Relaxed structures: CdSe

In CdSe, a fraction x of the Cd atoms was replaced by Zn. Every composition used one cell of 8 atoms with 4 of these sites, and the atoms and the lattice relaxed.

CdSe (Cmc21), relaxed in PBE (Quantum ESPRESSO):
{"group": "Cmc2_1", "cell": {"a": 4.39, "b": 7.598, "c": 7.163}, "sites": [["Cd", "4a", 0, 0.3334, 0.4999], ["Se", "4a", 0, 0.3332, 0.1242]]}

ZnCd3Se4 (Cm), relaxed in PBEsol (VASP):
{"group": "Cm", "cell": {"a": 15.643, "b": 4.215, "c": 7.319, "beta": 117.72}, "sites": [["Cd", "2a", 0.0071, 0, 0.6725], ["Cd", "2a", 0.2486, 0, 0.58], ["Cd", "2a", 0.496, 0, 0.1631], ["Se", "2a", 0.1865, 0.5, 0.3372], ["Se", "2a", 0.1973, 0, 0.879], ["Se", "2a", 0.4282, 0.5, 0.2662], ["Se", "2a", 0.4378, 0, 0.7672], ["Zn", "2a", 0.2502, 0.5, 0.0865]]}

ZnCdSe2 (Cm), relaxed in PBEsol (VASP):
{"group": "Cm", "cell": {"a": 15.302, "b": 4.128, "c": 7.2, "beta": 117.5}, "sites": [["Cd", "2a", 0.255, 0.5, 0.4199], ["Cd", "2a", 0.4954, 0.5, 0.3267], ["Se", "2a", 0.187, 0.5, 0.0094], ["Se", "2a", 0.1877, 0, 0.5345], ["Se", "2a", 0.4281, 0, 0.0765], ["Se", "2a", 0.4478, 0.5, 0.6329], ["Zn", "2a", 0.0045, 0.5, 0.8409], ["Zn", "2a", 0.2463, 0, 0.911]]}

ZnCdSe2 (Cm), relaxed in PBE (Quantum ESPRESSO):
{"group": "Cm", "cell": {"a": 15.573, "b": 4.202, "c": 7.325, "beta": 117.54}, "sites": [["Cd", "2a", 0.2547, 0.5, 0.4202], ["Cd", "2a", 0.4955, 0.5, 0.3269], ["Se", "2a", 0.1871, 0.5, 0.0093], ["Se", "2a", 0.1878, 0, 0.5344], ["Se", "2a", 0.4284, 0, 0.0772], ["Se", "2a", 0.4475, 0.5, 0.6323], ["Zn", "2a", 0.0044, 0.5, 0.8406], ["Zn", "2a", 0.2463, 0, 0.9106]]}

Zn3CdSe4 (Cm), relaxed in PBEsol (VASP):
{"group": "Cm", "cell": {"a": 15.075, "b": 4.052, "c": 7.039, "beta": 117.65}, "sites": [["Cd", "2a", 0.2522, 0.5, 0.0844], ["Se", "2a", 0.1781, 0, 0.8297], ["Se", "2a", 0.1877, 0.5, 0.369], ["Se", "2a", 0.4362, 0, 0.7727], ["Se", "2a", 0.4471, 0.5, 0.2778], ["Zn", "2a", 0.004, 0.5, 0.1692], ["Zn", "2a", 0.2509, 0, 0.5862], ["Zn", "2a", 0.4955, 0.5, 0.6629]]}

ZnSe (Cmc21), relaxed in PBEsol (VASP):
{"group": "Cmc2_1", "cell": {"a": 3.981, "b": 6.891, "c": 6.539}, "sites": [["Se", "4a", 0, 0.1668, 0.6251], ["Zn", "4a", 0, 0.1666, 0.9991]]}

ZnSe (Cmc21), relaxed in PBE (Quantum ESPRESSO):
{"group": "Cmc2_1", "cell": {"a": 4.049, "b": 7.007, "c": 6.645}, "sites": [["Se", "4a", 0, 0.3332, 0.1249], ["Zn", "4a", 0, 0.3334, 0.4992]]}
